Crystal record: Hf4Cu3AgGe8 (I-42m)

This crystal was derived from HfCuGe2 (P4/nmm) by replacing 25% of the Cu by Ag in an ordered pattern.

Method
The geometry is from r2SCAN (VASP, 500 eV cutoff) under symmetry constraints. Values from PBEsol (GPAW) and the machine-learned potential PET-OMAD-S follow a separate relaxation.

Computing times, on virtual CPUs of a shared Intel Xeon server
Method | k-points | One run
r2SCAN (VASP) | 6×6×6 | not given
r2SCAN (GPAW) | 6×6×6 | 12 min on 8 CPUs
PBEsol (GPAW) | 6×6×6 | 3 min on 8 CPUs
PET-OMAD-S | n/a | under 1 s on 1 CPU
One run is the wall time to compute the 16-atom cell from scratch, at fixed geometry with those k-points, plus any analysis of its bands, orbitals and charges, which differs between methods.

The density of states is a broadened average over interpolated bands, and can be 20% or more from the value at the Fermi level itself. The k-mesh alone can make changes of about 3% in the density of states, so its trend here is hardly resolved.

Structure
data_Hf4Cu3AgGe8
_symmetry_space_group_name_H-M 'I-42m'
_symmetry_Int_Tables_number 121
_cell_length_a 5.348
_cell_length_b 5.348
_cell_length_c 18.44
_cell_angle_alpha 90
_cell_angle_beta 90
_cell_angle_gamma 90
loop_
_atom_site_label
_atom_site_fract_x
_atom_site_fract_y
_atom_site_fract_z
Ag1 0 0 0
Cu1 0 0 0.5
Cu2 0 0.5 0
Ge1 0 0 0.2499
Ge2 0 0.5 0.25
Ge3 0.2579 0.2579 0.092
Hf1 0.2515 0.2515 0.3665

Properties
Property | Method and value
Formation energy (eV/atom) | r2SCAN gives −0.369, PBEsol gives −0.441, PET-OMAD-S gives −0.444
Volume per atom (Å³) | r2SCAN gives 16.48, PBEsol gives 16.26, PET-OMAD-S gives 16.22
Bulk modulus (GPa) | PET-OMAD-S gives 121
Density of states within 0.4 eV of E_F (states/eV per atom) | r2SCAN gives 0.35, PBEsol gives 0.36

It has no band gap in r2SCAN, and the states at the Fermi level are mainly Hf d and Ge p.

Stability
At 0 K, PET-OMAD-S finds no imaginary vibration in a supercell of 64 atoms. Its r2SCAN energy of mixing from HfCuGe2 and HfAgGe2 in the P4/nmm structure is +17 meV/atom.